Relaxed structures: MgZnHg4Se4Te2

Hydrostatic pressure was applied to MgZnHg4Se4Te2. The atoms and the lattice relaxed at each pressure.

MgZnHg4Se4Te2 (Cm), relaxed in r2SCAN+D3(BJ)-ATM+SOC:
{"group": "Cm", "cell": {"a": 7.508, "b": 13.048, "c": 7.114, "beta": 90.17}, "sites": [["Hg", "4b", 0.0038, 0.3352, 0.513], ["Hg", "4b", 0.1559, 0.1594, 0.9933], ["Mg", "2a", 0.4947, 0.5, 0.4973], ["Se", "2a", 0.1802, 0.5, 0.6446], ["Se", "2a", 0.4798, 0.5, 0.1327], ["Se", "4b", 0.1611, 0.1603, 0.6185], ["Te", "4b", 0.0084, 0.3428, 0.1192], ["Zn", "2a", 0.1869, 0.5, 0.9874]]}

MgZnHg4Se4Te2 (Cm), relaxed in HISS:
{"group": "Cm", "cell": {"a": 7.518, "b": 13.066, "c": 7.119, "beta": 90.16}, "sites": [["Hg", "4b", 0.343, 0.3404, 0.0064], ["Hg", "4b", 0.4973, 0.1649, 0.4867], ["Mg", "2a", 0.0051, 0, 0.5028], ["Se", "2a", 0.0183, 0, 0.8696], ["Se", "2a", 0.3218, 0, 0.357], ["Se", "4b", 0.3388, 0.339, 0.3807], ["Te", "4b", 0.4916, 0.1578, 0.8802], ["Zn", "2a", 0.3134, 0, 0.0127]]}

MgZnHg4Se4Te2 (Cm), at 2 GPa, relaxed in r2SCAN:
{"group": "Cm", "cell": {"a": 7.465, "b": 12.97, "c": 7.072, "beta": 90.16}, "sites": [["Hg", "4b", 0.0049, 0.3355, 0.5134], ["Hg", "4b", 0.1547, 0.1591, 0.993], ["Mg", "2a", 0.495, 0.5, 0.4971], ["Se", "2a", 0.1822, 0.5, 0.6455], ["Se", "2a", 0.4782, 0.5, 0.1346], ["Se", "4b", 0.1611, 0.1596, 0.6174], ["Te", "4b", 0.0083, 0.3433, 0.1187], ["Zn", "2a", 0.1867, 0.5, 0.9876]]}

MgZnHg4Se4Te2 (Cm), at 2 GPa, relaxed in PBEsol:
{"group": "Cm", "cell": {"a": 7.419, "b": 12.855, "c": 7.031, "beta": 90.1}, "sites": [["Hg", "4b", 0.3446, 0.3406, 0.007], ["Hg", "4b", 0.4953, 0.1648, 0.4863], ["Mg", "2a", 0.0053, 0, 0.5035], ["Se", "2a", 0.0214, 0, 0.8679], ["Se", "2a", 0.3201, 0, 0.3552], ["Se", "4b", 0.3376, 0.3396, 0.3815], ["Te", "4b", 0.4922, 0.1566, 0.8803], ["Zn", "2a", 0.3137, 0, 0.0132]]}

MgZnHg4Se4Te2 (Cm), at 2 GPa, relaxed in HISS:
{"group": "Cm", "cell": {"a": 7.427, "b": 12.905, "c": 7.041, "beta": 90.14}, "sites": [["Hg", "4b", 0.3438, 0.3408, 0.007], ["Hg", "4b", 0.4966, 0.1646, 0.4865], ["Mg", "2a", 0.0048, 0, 0.5032], ["Se", "2a", 0.0191, 0, 0.8679], ["Se", "2a", 0.3205, 0, 0.3566], ["Se", "4b", 0.3388, 0.3393, 0.3813], ["Te", "4b", 0.4918, 0.1577, 0.8801], ["Zn", "2a", 0.3137, 0, 0.0126]]}

MgZnHg4Se4Te2 (Cm), at 4 GPa, relaxed in r2SCAN:
{"group": "Cm", "cell": {"a": 7.391, "b": 12.793, "c": 7.001, "beta": 90.04}, "sites": [["Hg", "4b", 0.0144, 0.3345, 0.4874], ["Hg", "4b", 0.1458, 0.1597, 0.0085], ["Mg", "2a", 0.4993, 0.5, 0.5023], ["Se", "2a", 0.1873, 0.5, 0.3535], ["Se", "2a", 0.4726, 0.5, 0.8626], ["Se", "4b", 0.1683, 0.1586, 0.3829], ["Te", "4b", 0.0006, 0.344, 0.8813], ["Zn", "2a", 0.1825, 0.5, 0.0116]]}

MgZnHg4Se4Te2 (Cm), at 4 GPa, relaxed in HISS:
{"group": "Cm", "cell": {"a": 7.348, "b": 12.769, "c": 6.976, "beta": 90.12}, "sites": [["Hg", "4b", 0.3447, 0.3411, 0.0075], ["Hg", "4b", 0.4957, 0.1644, 0.4864], ["Mg", "2a", 0.0043, 0, 0.5034], ["Se", "2a", 0.0201, 0, 0.8662], ["Se", "2a", 0.3191, 0, 0.3563], ["Se", "4b", 0.3386, 0.3396, 0.3817], ["Te", "4b", 0.4922, 0.1576, 0.8801], ["Zn", "2a", 0.3141, 0, 0.0127]]}

MgZnHg4Se4Te2 (Cm), at 8 GPa, relaxed in r2SCAN:
{"group": "Cm", "cell": {"a": 7.198, "b": 12.14, "c": 6.773, "beta": 90.84}, "sites": [["Hg", "4b", 0.0444, 0.167, 0.0468], ["Hg", "4b", 0.1174, 0.3245, 0.5262], ["Mg", "2a", 0.0544, 0, 0.4967], ["Se", "2a", 0.2338, 0.5, 0.3365], ["Se", "2a", 0.4245, 0.5, 0.8377], ["Se", "4b", 0.2439, 0.1524, 0.3572], ["Te", "4b", 0.4234, 0.1522, 0.8581], ["Zn", "2a", 0.1291, 0.5, 0.0025]]}

MgZnHg4Se4Te2 (Cm), at 8 GPa, relaxed in PBEsol:
{"group": "Cm", "cell": {"a": 7.03, "b": 11.869, "c": 6.697, "beta": 91.61}, "sites": [["Hg", "4b", 0.0249, 0.1619, 0.0523], ["Hg", "4b", 0.1315, 0.3268, 0.5346], ["Mg", "2a", 0.0941, 0, 0.5168], ["Se", "2a", 0.2573, 0.5, 0.3347], ["Se", "2a", 0.3992, 0.5, 0.8254], ["Se", "4b", 0.2601, 0.1568, 0.3434], ["Te", "4b", 0.4053, 0.1536, 0.8481], ["Zn", "2a", 0.1057, 0.5, 0.0163]]}

MgZnHg4Se4Te2 (Cm), at 8 GPa, relaxed in r2SCAN+D3(BJ)-ATM+SOC:
{"group": "Cm", "cell": {"a": 7.144, "b": 12.06, "c": 6.744, "beta": 90.88}, "sites": [["Hg", "4b", 0.3806, 0.1756, 0.4731], ["Hg", "4b", 0.4574, 0.3336, 0.9525], ["Mg", "2a", 0.4424, 0.5, 0.5016], ["Se", "2a", 0.0775, 0, 0.1623], ["Se", "2a", 0.265, 0, 0.6625], ["Se", "4b", 0.254, 0.3471, 0.6448], ["Te", "4b", 0.0786, 0.3472, 0.1436], ["Zn", "2a", 0.374, 0, 0.9957]]}

MgZnHg4Se4Te2 (Cm), at 8 GPa, relaxed in HISS:
{"group": "Cm", "cell": {"a": 7.225, "b": 12.366, "c": 6.822, "beta": 90.93}, "sites": [["Hg", "4b", 0.068, 0.3308, 0.5], ["Hg", "4b", 0.0957, 0.1619, 0.0211], ["Mg", "2a", 0.0321, 0, 0.5016], ["Se", "2a", 0.2156, 0.5, 0.3481], ["Se", "2a", 0.4416, 0.5, 0.8519], ["Se", "4b", 0.2094, 0.1561, 0.3759], ["Te", "4b", 0.4573, 0.1548, 0.8734], ["Zn", "2a", 0.1501, 0.5, 0.0078]]}
